Relaxed structures: Sr3Au2

In Sr3Au2, one Au atom in 12 was replaced by Ga, Ag or In. All runs used one cell of 30 atoms, in which the atoms and the lattice relaxed.

Sr3Au2 (R-3), relaxed in r2SCAN:
{"group": "R-3", "cell": {"a": 9.661, "c": 18.523}, "sites": [["Au", "18f", 0.024, 0.611, 0.567], ["Sr", "3a", 0, 0, 0], ["Sr", "6c", 0, 0, 0.2009], ["Sr", "18f", 0.0122, 0.2626, 0.5932]]}

Sr3Au2 (R-3), relaxed in PBEsol:
{"group": "R-3", "cell": {"a": 9.555, "c": 18.171}, "sites": [["Au", "18f", 0.0241, 0.6098, 0.5661], ["Sr", "3a", 0, 0, 0], ["Sr", "6c", 0, 0, 0.2014], ["Sr", "18f", 0.0128, 0.2624, 0.5936]]}

Sr3Au2 (R-3), relaxed in HSE06:
{"group": "R-3", "cell": {"a": 9.785, "c": 18.588}, "sites": [["Au", "18f", 0.0251, 0.6087, 0.5658], ["Sr", "3a", 0, 0, 0], ["Sr", "6c", 0, 0, 0.2022], ["Sr", "18f", 0.0149, 0.263, 0.5935]]}

Ga substituting for Au in Sr3Au2 (R-3), 1 in 12, relaxed in r2SCAN:
30
Lattice="-4.8459 8.4031 -0.029 4.8419 8.4008 -0.0399 0.015 -5.5507 -12.2997" pbc="T T T"
Sr -2.472 0.145 -10.954
Sr 1.358 2.111 -10.958
Sr 1.175 -2.172 -10.94
Au -2.108 3.31 -10.478
Au 3.096 4.962 -10.515
Au -0.93 8.622 -10.5
Sr 0.024 5.624 -9.901
Sr 0.006 11.232 -8.65
Au 1.783 3.513 -8.016
Au -2.697 5.152 -8.028
Au 0.957 8.222 -8.045
Sr -1.133 2.247 -7.536
Sr 3.508 6.333 -7.543
Sr -2.354 8.321 -7.544
Sr 0.023 5.652 -6.164
Sr 1.128 9.062 -4.868
Sr 2.37 2.977 -4.828
Sr -3.512 4.941 -4.843
Au -1.779 7.749 -4.359
Au -0.952 3.041 -4.349
Au 2.674 6.182 -4.234
Sr 0.006 0.046 -3.747
Sr -0.043 5.569 -2.447
Au 0.986 2.594 -1.855
Au -3.083 6.29 -1.874
Ga 2.077 7.895 -1.932
Sr -1.3 9.085 -1.399
Sr 2.49 11.091 -1.418
Sr -1.149 13.387 -1.399
Sr -4.835 8.391 -0.048

Ga substituting for Au in Sr3Au2 (R-3), 1 in 12, relaxed in PBEsol:
30
Lattice="-4.7914 8.3085 -0.0309 4.7917 8.3087 -0.0404 0.012 -5.4863 -12.0672" pbc="T T T"
Sr -2.44 0.15 -10.755
Sr 1.149 -2.141 -10.744
Sr 1.339 2.086 -10.748
Au -2.092 3.285 -10.267
Au 3.053 4.893 -10.299
Au -0.91 8.532 -10.293
Sr 0.022 5.567 -9.729
Sr 0.011 11.114 -8.478
Au 1.774 3.495 -7.882
Au -2.658 5.089 -7.894
Au 0.936 8.137 -7.917
Sr -1.111 2.225 -7.387
Sr 3.469 6.277 -7.394
Sr -2.329 8.228 -7.399
Sr 0.023 5.592 -6.05
Sr -3.463 4.876 -4.757
Sr 1.112 8.972 -4.8
Sr 2.347 2.949 -4.741
Au -1.753 7.652 -4.256
Au -0.928 2.998 -4.243
Au 2.638 6.127 -4.136
Sr 0.018 0.04 -3.698
Sr -0.047 5.502 -2.389
Au -3.047 6.23 -1.858
Ga 2.067 7.799 -1.92
Au 0.949 2.559 -1.843
Sr -1.299 8.991 -1.365
Sr 2.46 10.966 -1.384
Sr -1.121 13.223 -1.369
Sr -4.781 8.294 -0.046

Ga substituting for Au in Sr3Au2 (R-3), 1 in 12, relaxed in HSE06:
30
Lattice="-4.9149 8.531 -0.0291 4.9099 8.5281 -0.0402 0.0157 -5.6348 -12.3187" pbc="T T T"
Sr 1.158 -2.216 -10.963
Sr -2.498 0.178 -10.977
Sr 1.399 2.118 -10.986
Au -2.167 3.387 -10.472
Au 3.129 4.986 -10.497
Au -0.906 8.767 -10.492
Sr 0.022 5.71 -9.95
Sr 0.013 11.403 -8.63
Au 1.824 3.616 -8.061
Au -2.697 5.203 -8.066
Au 0.932 8.332 -8.088
Sr -2.391 8.418 -7.551
Sr -1.11 2.295 -7.542
Sr 3.536 6.456 -7.545
Sr 0.027 5.741 -6.169
Sr -3.534 4.988 -4.855
Sr 1.109 9.199 -4.887
Sr 2.416 3.058 -4.842
Au -0.917 3.099 -4.319
Au -1.81 7.82 -4.336
Au 2.675 6.316 -4.199
Sr 0.008 0.044 -3.794
Sr -0.053 5.651 -2.406
Ga 2.122 7.984 -1.971
Au 0.946 2.615 -1.893
Au -3.123 6.437 -1.908
Sr -1.336 9.248 -1.399
Sr 2.507 11.215 -1.412
Sr -1.133 13.598 -1.392
Sr -4.906 8.517 -0.049

Ag substituting for Au in Sr3Au2 (R-3), 1 in 12, relaxed in r2SCAN:
30
Lattice="-4.8414 8.3789 -0.0119 4.8468 8.3821 -0.02 0.0084 -5.5637 -12.3473" pbc="T T T"
Sr -4.815 2.805 -12.347
Sr 1.161 -2.179 -10.987
Sr -2.468 0.123 -10.985
Sr 1.343 2.118 -10.963
Au -2.107 3.282 -10.51
Au 3.09 4.936 -10.529
Au -0.945 8.603 -10.528
Sr 0.014 5.607 -9.914
Sr 0.011 11.201 -8.651
Au 0.962 8.198 -8.054
Au 1.778 3.489 -8.018
Au -2.713 5.14 -8.035
Sr -2.348 8.295 -7.555
Sr -1.14 2.227 -7.55
Sr 3.511 6.306 -7.541
Sr 0.006 5.611 -6.189
Sr 1.149 9.02 -4.889
Sr 2.36 2.934 -4.82
Sr -3.5 4.909 -4.825
Au -0.974 2.994 -4.351
Au -1.745 7.729 -4.358
Au 2.699 6.112 -4.286
Sr 0.043 0.018 -3.747
Sr -0.035 5.547 -2.477
Ag 2.118 7.863 -1.934
Au 0.966 2.58 -1.841
Au -3.083 6.237 -1.84
Sr -1.342 9.061 -1.377
Sr 2.5 11.086 -1.377
Sr -1.129 13.324 -1.377

Ag substituting for Au in Sr3Au2 (R-3), 1 in 12, relaxed in PBEsol:
30
Lattice="-4.7874 8.2916 -0.005 4.7912 8.2938 -0.0106 0.0058 -5.517 -12.1104" pbc="T T T"
Sr -4.766 2.769 -12.104
Sr 1.136 -2.165 -10.785
Sr -2.44 0.123 -10.781
Sr 1.325 2.08 -10.747
Au -2.095 3.252 -10.282
Au 3.044 4.859 -10.295
Au -0.925 8.507 -10.297
Sr 0.01 5.542 -9.73
Sr 0.009 11.072 -8.457
Au 1.763 3.46 -7.878
Au -2.677 5.065 -7.894
Au 0.935 8.103 -7.907
Sr -1.121 2.194 -7.39
Sr 3.469 6.239 -7.385
Sr -2.327 8.192 -7.39
Sr 0.005 5.541 -6.064
Sr 1.128 8.911 -4.786
Sr 2.338 2.897 -4.728
Sr -3.459 4.84 -4.736
Au -0.944 2.957 -4.237
Au 2.667 6.041 -4.194
Au -1.735 7.621 -4.238
Sr 0.034 0.006 -3.686
Sr -0.027 5.493 -2.41
Ag 2.095 7.786 -1.884
Au 0.932 2.549 -1.828
Au -3.04 6.194 -1.827
Sr -1.329 8.978 -1.333
Sr 2.463 10.969 -1.331
Sr -1.11 13.193 -1.335

Ag substituting for Au in Sr3Au2 (R-3), 1 in 12, relaxed in HSE06:
30
Lattice="-4.9047 8.5022 -0.0044 4.9136 8.5073 -0.0102 0.0045 -5.659 -12.3837" pbc="T T T"
Sr -4.882 2.839 -12.375
Sr 1.144 -2.228 -11.027
Sr -2.496 0.15 -11.021
Sr 1.374 2.115 -10.978
Au -2.166 3.349 -10.502
Au 3.122 4.957 -10.52
Au -0.921 8.734 -10.521
Sr 0.014 5.683 -9.964
Sr 0.013 11.355 -8.631
Au 1.81 3.575 -8.062
Au -2.718 5.177 -8.083
Au 0.937 8.298 -8.093
Sr -1.126 2.258 -7.555
Sr 3.541 6.415 -7.555
Sr -2.385 8.375 -7.556
Sr 0.009 5.682 -6.2
Sr 1.134 9.132 -4.899
Sr 2.401 2.992 -4.833
Sr -3.527 4.947 -4.843
Au -0.944 3.043 -4.325
Au 2.72 6.205 -4.284
Au -1.779 7.788 -4.323
Sr 0.035 0.005 -3.788
Sr -0.027 5.629 -2.449
Au 0.934 2.602 -1.877
Au -3.112 6.374 -1.877
Ag 2.152 7.979 -1.931
Sr -1.375 9.221 -1.363
Sr 2.525 11.241 -1.36
Sr -1.111 13.538 -1.368

In substituting for Au in Sr3Au2 (R-3), 1 in 12, relaxed in r2SCAN:
30
Lattice="-4.8359 8.4301 -0.0282 4.8701 8.4499 -0.0325 -0.006 -5.5822 -12.3554" pbc="T T T"
Sr -4.816 2.849 -12.369
Sr 1.166 -2.173 -10.991
Sr -2.476 0.157 -10.99
Sr 1.348 2.11 -10.907
Au 3.115 4.994 -10.552
Au -2.115 3.331 -10.498
Au -0.908 8.659 -10.534
Sr 0.038 5.652 -9.949
Sr 0.023 11.283 -8.669
Au -2.69 5.161 -8.075
Au 0.957 8.252 -8.095
Au 1.79 3.544 -8.03
Sr -1.129 2.263 -7.56
Sr 3.525 6.377 -7.591
Sr -2.339 8.334 -7.568
Sr 0.038 5.668 -6.205
Sr -3.518 4.96 -4.879
Sr 1.138 9.107 -4.947
Sr 2.373 2.982 -4.847
Au -0.962 3.04 -4.384
Au -1.754 7.766 -4.382
Au 2.732 6.165 -4.315
Sr 0.025 0.043 -3.769
Sr -0.065 5.543 -2.504
Au 0.99 2.595 -1.856
Au -3.082 6.296 -1.872
In 2.043 7.962 -1.891
Sr -1.308 9.105 -1.389
Sr 2.533 11.22 -1.398
Sr -1.107 13.421 -1.398

In substituting for Au in Sr3Au2 (R-3), 1 in 12, relaxed in PBEsol:
30
Lattice="-4.78 8.3343 -0.0223 4.8154 8.3548 -0.0257 -0.0075 -5.5276 -12.1292" pbc="T T T"
Sr -4.762 2.805 -12.135
Sr 1.14 -2.155 -10.801
Sr -2.443 0.152 -10.794
Sr 1.324 2.079 -10.699
Au -2.093 3.293 -10.29
Au 3.068 4.91 -10.329
Au -0.895 8.558 -10.326
Sr 0.032 5.587 -9.77
Sr 0.029 11.153 -8.491
Au 0.936 8.157 -7.96
Au 1.781 3.521 -7.896
Au -2.654 5.094 -7.933
Sr -1.106 2.236 -7.408
Sr 3.487 6.308 -7.436
Sr -2.313 8.234 -7.418
Sr 0.037 5.601 -6.084
Sr 1.122 9.007 -4.87
Sr 2.349 2.946 -4.758
Sr -3.467 4.888 -4.785
Au -0.937 2.988 -4.268
Au -1.728 7.661 -4.268
Au 2.695 6.099 -4.213
Sr 0.033 0.029 -3.719
Sr -0.061 5.476 -2.441
Au -3.042 6.237 -1.855
In 2.027 7.872 -1.866
Au 0.946 2.553 -1.848
Sr -1.083 13.259 -1.36
Sr -1.304 9.009 -1.35
Sr 2.498 11.095 -1.349

In substituting for Au in Sr3Au2 (R-3), 1 in 12, relaxed in HSE06:
30
Lattice="-4.8962 8.5602 -0.0259 4.9349 8.5826 -0.0263 -0.0123 -5.6755 -12.3799" pbc="T T T"
Sr -4.889 2.886 -12.398
Sr 1.142 -2.228 -11.021
Sr -2.505 0.185 -11.017
Sr 1.379 2.116 -10.936
Au -2.169 3.399 -10.498
Au 3.14 5.011 -10.529
Au -0.888 8.802 -10.526
Sr 0.031 5.738 -9.994
Sr 0.031 11.45 -8.649
Au 1.826 3.649 -8.079
Au -2.696 5.212 -8.109
Au 0.93 8.36 -8.131
Sr -1.107 2.311 -7.563
Sr 3.553 6.496 -7.591
Sr -2.375 8.427 -7.573
Sr 0.041 5.755 -6.205
Sr 1.119 9.24 -4.959
Sr 2.417 3.058 -4.862
Sr -3.541 5.005 -4.887
Au -1.785 7.832 -4.351
Au -0.921 3.097 -4.348
Au 2.743 6.284 -4.292
Sr 0.018 0.037 -3.814
Sr -0.064 5.629 -2.457
Au 0.945 2.613 -1.898
Au -3.113 6.447 -1.907
In 2.079 8.07 -1.915
Sr -1.328 9.273 -1.388
Sr 2.547 11.357 -1.383
Sr -1.089 13.651 -1.387
